Crystal record: NaNi2AgF7 (C2/c)

The starting structure is that of Na2Fe2F7 (Imm2), with Fe replaced by Ni, and the Na on one of its sites replaced by Ag.

VASP relaxed the atoms and the lattice in PBE+U, with PBE PAW potentials (F, Na_pv, Ni_pv, Ag), a 520 eV cutoff, Gaussian smearing of 0.05 eV, U = 6.2 eV on Ni d and 4×4×4 k-points along the computed cell's own vectors. r2SCAN was run once at that geometry, with no U, from the same starting spins. The spins are collinear and spin–orbit coupling is left out, so no moment has an orbital part. An atom's moment is the part within a sphere round it, so the atoms' moments needn't add up to the cell's. In a test, such moments on V to Ni lay typically 0.2 to 0.4 μB from measured ordered moments. In a test, a search of spin orders like the one below ended with antiparallel spins for three in four known antiferromagnets, and with parallel ones for seven in eight ferromagnets.

Computing times, on virtual CPUs of a shared Intel Xeon server
Method | k-points | Work | Runs | Total CPU time
PBE+U (VASP) | 4×4×4 | 1 cell of 22 atoms, relaxed | 26 | 36 h
r2SCAN (VASP) | 4×4×4 | 1 cell of 22 atoms, fixed geometry | 1 | 15 h
A total includes any relaxation, mostly from another method's geometry, and further runs for band edges, spin states, other properties or references, whose cells and meshes can differ.

The PBE+U formation energy is against the pure elements, each relaxed by the same method but with no U on Ni. It includes the fitted corrections of Wang et al. (2021) that the Materials Project uses: −0.462 eV for each F and −2.541 eV for each Ni. In a test on known compounds, such values lay typically 0.05 eV per atom from measured enthalpies, and over 0.18 in one case of ten. It doesn't show whether the crystal is stable against other compounds.

The crystal is monoclinic, C2/c (No. 15), with a = 12.576 Å, b = 7.336 Å, c = 7.288 Å, β = 123.2°. These and the sites are of the conventional cell, and the computed one has 22 atoms.

Element | Site | Position | Spin moment in PBE+U (μB) | Spin moment in r2SCAN (μB)
F | 8f | 0.3432, 0.4992, 0.1054 | 0.09 | 0.06
F | 8f | 0.1123, 0.7071, 0.0453 | 0.01 | 0.01
F | 8f | 0.1509, 0.3173, 0.1757 | 0.08 | 0.07
F | 4e | 0, 0.6016, 1/4 | 0.06 | 0.09
Na | 4a | 0, 0, 0 | 0.00 | 0.00
Ni | 4d | 1/4, 3/4, 0 | −1.82 | −1.69
Ni | 4b | 0, 1/2, 0 | 1.84 | 1.82
Ag | 4c | 1/4, 1/4, 0 | 0.54 | 0.51

Property | Method and value
Net spin moment of the 22-atom cell | PBE+U gives 2.00 μB, r2SCAN gives 2.00 μB
Formation energy | PBE+U gives −2.217 eV/atom
Volume | PBE+U gives 12.79 Å³ per atom

In PBE+U the state given has antiparallel spins that don't cancel, and a gap at the computed k-points. Its spins started with sizes of 1 μB on Ni. The crystal was first relaxed from a start with parallel spins, and two other patterns of signs were then tried at that geometry. The lower lay 7 meV per atom of Ni below the first state, so it was relaxed in its turn and was taken further. The first had parallel spins, with a net moment of 7.97 μB for this cell. So small a difference leaves the true order open. While the symmetry was kept, the lowest of these states had partly filled d levels and no gap. So it was relaxed again with no symmetry, which lets the d orbitals fill otherwise. That lowered it by 15 meV per atom, and gave the structure and values here. The orders weren't compared again. Any distortions of under 0.02 Å were then averaged out. The crystal started in the space group Imm2 and ended in C2/c. That change may belong to this one state at 0 K, and need not be seen in a sample.